Relaxed structures: AlNbO4

Films of AlNbO4 with (010) faces were cut to different thicknesses. Each has the bulk's composition, and bare surfaces. Indices refer to the conventional cell of the ordered crystal (P21212). The in-plane lattice was held at the bulk's, and all atoms relaxed.

AlNbO4 (P21212), relaxed in HSE06 (VASP):
{"group": "P2_12_12", "cell": {"a": 4.492, "b": 4.928, "c": 5.469}, "sites": [["Al", "2a", 0, 0, 0.5839], ["Nb", "2b", 0, 0.5, 0.8837], ["O", "4c", 0.2247, 0.1608, 0.8628], ["O", "4c", 0.2324, 0.673, 0.6271]]}

The (010) surface of AlNbO4 (P21212), 4.9 Å film, relaxed in HSE06 (VASP):
12
Lattice="5.4691 0 0 0 4.4916 0 0 0 17.1871" pbc="T T F"
O 3.641 0.937 6.555
O 0.967 1.223 6.702
Nb 4.907 1.965 7.354
Al 2.3 0.245 7.56
O 3.336 3.263 7.976
O 0.69 3.596 8.097
O 4.779 1.35 9.09
O 2.133 1.017 9.211
Al 3.169 2.49 9.627
Nb 0.562 4.211 9.834
O 4.503 3.469 10.485
O 1.828 3.183 10.632

The (010) surface of AlNbO4 (P21212), 4.9 Å film, relaxed in PBEsol (VASP):
12
Lattice="5.4877 0 0 0 4.4917 0 0 0 17.1871" pbc="T T F"
O 3.654 0.923 6.541
O 0.971 1.228 6.703
Nb 4.914 1.973 7.355
Al 2.304 0.247 7.554
O 3.348 3.263 7.968
O 0.699 3.595 8.087
O 4.789 1.349 9.1
O 2.14 1.017 9.219
Al 3.184 2.493 9.633
Nb 0.574 4.218 9.832
O 4.516 3.474 10.484
O 1.834 3.169 10.646

The (010) surface of AlNbO4 (P21212), 4.9 Å film, relaxed in r2SCAN (VASP):
12
Lattice="5.485 0 0 0 4.4929 0 0 0 17.1871" pbc="T T F"
O 3.65 0.92 6.548
O 0.979 1.228 6.695
Nb 4.917 1.972 7.343
Al 2.3 0.24 7.557
O 3.338 3.265 7.978
O 0.697 3.608 8.092
O 4.788 1.362 9.095
O 2.147 1.018 9.209
Al 3.185 2.486 9.63
Nb 0.568 4.218 9.844
O 4.506 3.475 10.492
O 1.835 3.166 10.639

The (010) surface of AlNbO4 (P21212), 7.4 Å film, relaxed in HSE06 (VASP):
18
Lattice="5.4691 0 0 0 4.4916 0 0 0 19.6553" pbc="T T F"
O 3.564 0.938 6.554
O 0.864 1.222 6.682
Nb 4.82 2.013 7.332
Al 2.223 0.151 7.498
O 3.363 3.256 8.072
O 0.692 3.599 8.104
O 2.033 1.079 9.068
O 4.685 1.252 9.058
Nb 0.611 0 9.828
Al 3.197 2.246 9.828
O 4.685 3.239 10.597
O 2.033 3.413 10.587
O 0.692 0.893 11.552
O 3.363 1.235 11.584
Al 2.223 4.341 12.157
Nb 4.82 2.478 12.324
O 0.864 3.27 12.973
O 3.564 3.554 13.101

The (010) surface of AlNbO4 (P21212), 7.4 Å film, relaxed in PBEsol (VASP):
18
Lattice="5.4877 0 0 0 4.4917 0 0 0 19.6553" pbc="T T F"
O 3.579 0.933 6.541
O 0.867 1.209 6.688
Nb 4.836 2.028 7.328
Al 2.233 0.153 7.493
O 3.372 3.262 8.078
O 0.692 3.59 8.096
O 2.039 1.086 9.066
O 4.697 1.25 9.055
Nb 0.615 0 9.828
Al 3.214 2.246 9.828
O 4.697 3.241 10.6
O 2.039 3.406 10.59
O 0.692 0.901 11.559
O 3.372 1.23 11.577
Al 2.233 4.339 12.162
Nb 4.836 2.464 12.328
O 0.867 3.282 12.968
O 3.579 3.559 13.114

The (010) surface of AlNbO4 (P21212), 7.4 Å film, relaxed in r2SCAN (VASP):
18
Lattice="5.485 0 0 0 4.4929 0 0 0 19.6553" pbc="T T F"
O 3.572 0.927 6.543
O 0.872 1.211 6.677
Nb 4.835 2.024 7.315
Al 2.23 0.149 7.498
O 3.368 3.262 8.084
O 0.7 3.596 8.091
O 2.041 1.084 9.062
O 4.693 1.256 9.052
Nb 0.608 0 9.828
Al 3.209 2.246 9.828
O 4.693 3.237 10.603
O 2.041 3.409 10.593
O 0.7 0.897 11.564
O 3.368 1.23 11.571
Al 2.23 4.344 12.158
Nb 4.835 2.469 12.34
O 0.872 3.281 12.978
O 3.572 3.566 13.112

The (010) surface of AlNbO4 (P21212), 9.9 Å film, relaxed in HSE06 (VASP):
24
Lattice="5.4691 0 0 0 4.4916 0 0 0 22.1234" pbc="T T F"
O 3.608 0.943 6.535
O 0.916 1.22 6.668
Nb 4.873 1.988 7.33
Al 2.285 0.197 7.519
O 3.403 3.272 8.084
O 0.757 3.593 8.101
O 4.749 1.255 9.035
O 2.061 1.089 9.083
Al 3.213 2.323 9.771
Nb 0.633 4.358 9.817
O 4.71 3.262 10.595
O 2.038 3.449 10.684
O 3.431 1.203 11.439
O 0.759 1.016 11.529
Nb 4.836 2.113 12.306
Al 2.256 0.077 12.352
O 3.408 3.335 13.04
O 0.72 3.501 13.088
O 2.066 1.026 14.04
O 4.712 1.347 14.022
Al 3.184 2.443 14.604
Nb 0.596 4.234 14.793
O 4.553 3.465 15.455
O 1.861 3.189 15.588

The (010) surface of AlNbO4 (P21212), 9.9 Å film, relaxed in PBEsol (VASP):
24
Lattice="5.4877 0 0 0 4.4917 0 0 0 22.1234" pbc="T T F"
O 3.62 0.936 6.521
O 0.918 1.214 6.673
Nb 4.883 2.002 7.328
Al 2.289 0.199 7.511
O 3.412 3.278 8.085
O 0.761 3.585 8.09
O 4.757 1.253 9.037
O 2.063 1.094 9.083
Al 3.225 2.321 9.779
Nb 0.635 4.364 9.814
O 4.721 3.264 10.598
O 2.045 3.442 10.697
O 3.442 1.196 11.427
O 0.767 1.018 11.525
Al 2.262 0.076 12.345
Nb 4.853 2.118 12.309
O 3.425 3.34 13.04
O 0.731 3.498 13.087
O 2.076 1.032 14.038
O 4.727 1.339 14.034
Al 3.199 2.444 14.612
Nb 0.605 4.248 14.796
O 4.57 3.459 15.45
O 1.868 3.182 15.602

The (010) surface of AlNbO4 (P21212), 9.9 Å film, relaxed in r2SCAN (VASP):
24
Lattice="5.485 0 0 0 4.4929 0 0 0 22.1234" pbc="T T F"
O 3.615 0.929 6.521
O 0.925 1.215 6.66
Nb 4.883 1.998 7.312
Al 2.287 0.194 7.51
O 3.405 3.278 8.086
O 0.766 3.594 8.085
O 4.755 1.261 9.03
O 2.07 1.094 9.074
Al 3.224 2.321 9.773
Nb 0.635 4.364 9.813
O 4.713 3.265 10.592
O 2.046 3.442 10.692
O 3.439 1.196 11.431
O 0.772 1.019 11.531
Nb 4.85 2.118 12.31
Al 2.261 0.074 12.351
O 3.415 3.34 13.049
O 0.73 3.508 13.093
O 2.08 1.032 14.037
O 4.719 1.348 14.039
Al 3.198 2.44 14.613
Nb 0.602 4.245 14.811
O 4.56 3.461 15.463
O 1.87 3.176 15.602
